Relaxed structures: La2ScPt4Al3

In La2ScPt4Al3, one Al atom in 9 (4-fold site) was replaced by Ge, Sn or Hg. All runs used one cell of 30 atoms, in which the atoms and the lattice relaxed.

La2ScPt4Al3 (C222), relaxed in PBEsol:
{"group": "C222", "cell": {"a": 6.082, "b": 6.087, "c": 10.683}, "sites": [["Al", "2b", 0, 0.5, 0], ["Al", "4k", 0.25, 0.25, 0.6204], ["La", "4k", 0.25, 0.25, 0.2607], ["Pt", "2c", 0, 0.5, 0.5], ["Pt", "2d", 0, 0, 0.5], ["Pt", "4k", 0.25, 0.25, 0.8552], ["Sc", "2a", 0, 0, 0]]}

Ge substituting for Al (4-fold site) in La2ScPt4Al3 (C222), 1 in 9, relaxed in PBEsol:
{"group": "C222", "cell": {"a": 6.069, "b": 18.238, "c": 10.686}, "sites": [["Al", "4g", 0, 0.1672, 0], ["Al", "4k", 0.25, 0.25, 0.3764], ["Al", "8l", 0.2492, 0.0843, 0.6192], ["Ge", "2b", 0, 0.5, 0], ["La", "4k", 0.25, 0.25, 0.742], ["La", "8l", 0.2498, 0.0825, 0.2604], ["Pt", "2c", 0, 0.5, 0.5], ["Pt", "2d", 0, 0, 0.5], ["Pt", "4h", 0, 0.1682, 0.5], ["Pt", "4h", 0, 0.3323, 0.5], ["Pt", "4k", 0.25, 0.25, 0.142], ["Pt", "8l", 0.2462, 0.0835, 0.8525], ["Sc", "2a", 0, 0, 0], ["Sc", "4g", 0, 0.3361, 0]]}

Ge substituting for Al (4-fold site) in La2ScPt4Al3 (C222), 1 in 9, relaxed in r2SCAN:
{"group": "C222", "cell": {"a": 6.113, "b": 18.486, "c": 10.719}, "sites": [["Al", "4g", 0, 0.1673, 0], ["Al", "4k", 0.25, 0.25, 0.3779], ["Al", "8l", 0.2494, 0.0844, 0.617], ["Ge", "2b", 0, 0.5, 0], ["La", "4k", 0.25, 0.25, 0.7418], ["La", "8l", 0.2495, 0.0825, 0.261], ["Pt", "2c", 0, 0.5, 0.5], ["Pt", "2d", 0, 0, 0.5], ["Pt", "4h", 0, 0.1683, 0.5], ["Pt", "4h", 0, 0.3321, 0.5], ["Pt", "4k", 0.25, 0.25, 0.1419], ["Pt", "8l", 0.2452, 0.0838, 0.8518], ["Sc", "2a", 0, 0, 0], ["Sc", "4g", 0, 0.3364, 0]]}

Sn substituting for Al (4-fold site) in La2ScPt4Al3 (C222), 1 in 9, relaxed in PBEsol:
{"group": "C222", "cell": {"a": 6.087, "b": 18.383, "c": 10.713}, "sites": [["Al", "4g", 0, 0.1679, 0], ["Al", "4k", 0.25, 0.25, 0.378], ["Al", "8l", 0.2489, 0.4159, 0.6176], ["La", "4k", 0.25, 0.25, 0.7402], ["La", "8l", 0.2468, 0.0837, 0.2636], ["Pt", "2c", 0, 0.5, 0.5], ["Pt", "2d", 0, 0, 0.5], ["Pt", "4h", 0, 0.1678, 0.5], ["Pt", "4h", 0, 0.3318, 0.5], ["Pt", "4k", 0.25, 0.25, 0.1437], ["Pt", "8l", 0.237, 0.0872, 0.8501], ["Sc", "2a", 0, 0, 0], ["Sc", "4g", 0, 0.3333, 0], ["Sn", "2b", 0, 0.5, 0]]}

Sn substituting for Al (4-fold site) in La2ScPt4Al3 (C222), 1 in 9, relaxed in r2SCAN:
{"group": "C222", "cell": {"a": 6.135, "b": 18.63, "c": 10.742}, "sites": [["Al", "4g", 0, 0.1678, 0], ["Al", "4k", 0.25, 0.25, 0.3798], ["Al", "8l", 0.2486, 0.4159, 0.6159], ["La", "4k", 0.25, 0.25, 0.7398], ["La", "8l", 0.2463, 0.0839, 0.2641], ["Pt", "2c", 0, 0.5, 0.5], ["Pt", "2d", 0, 0, 0.5], ["Pt", "4h", 0, 0.1677, 0.5], ["Pt", "4h", 0, 0.3317, 0.5], ["Pt", "4k", 0.25, 0.25, 0.1439], ["Pt", "8l", 0.2369, 0.0873, 0.8498], ["Sc", "2a", 0, 0, 0], ["Sc", "4g", 0, 0.3332, 0], ["Sn", "2b", 0, 0.5, 0]]}

Hg substituting for Al (4-fold site) in La2ScPt4Al3 (C222), 1 in 9, relaxed in PBEsol:
{"group": "C222", "cell": {"a": 6.054, "b": 18.169, "c": 10.875}, "sites": [["Al", "4g", 0, 0.1685, 0], ["Al", "4k", 0.25, 0.25, 0.3763], ["Al", "8l", 0.2491, 0.4156, 0.6163], ["Hg", "2b", 0, 0.5, 0], ["La", "4k", 0.25, 0.25, 0.7415], ["La", "8l", 0.2498, 0.0827, 0.2634], ["Pt", "2c", 0, 0.5, 0.5], ["Pt", "2d", 0, 0, 0.5], ["Pt", "4h", 0, 0.1682, 0.5], ["Pt", "4h", 0, 0.331, 0.5], ["Pt", "4k", 0.25, 0.25, 0.1432], ["Pt", "8l", 0.227, 0.0896, 0.8455], ["Sc", "2a", 0, 0, 0], ["Sc", "4g", 0, 0.336, 0]]}

Hg substituting for Al (4-fold site) in La2ScPt4Al3 (C222), 1 in 9, relaxed in r2SCAN:
{"group": "C222", "cell": {"a": 6.097, "b": 18.475, "c": 10.886}, "sites": [["Al", "4g", 0, 0.1684, 0], ["Al", "4k", 0.25, 0.25, 0.378], ["Al", "8l", 0.2489, 0.4154, 0.6139], ["Hg", "2b", 0, 0.5, 0], ["La", "4k", 0.25, 0.25, 0.741], ["La", "8l", 0.2496, 0.0828, 0.2644], ["Pt", "2c", 0, 0.5, 0.5], ["Pt", "2d", 0, 0, 0.5], ["Pt", "4h", 0, 0.1683, 0.5], ["Pt", "4h", 0, 0.3306, 0.5], ["Pt", "4k", 0.25, 0.25, 0.1427], ["Pt", "8l", 0.2261, 0.0899, 0.845], ["Sc", "2a", 0, 0, 0], ["Sc", "4g", 0, 0.3359, 0]]}
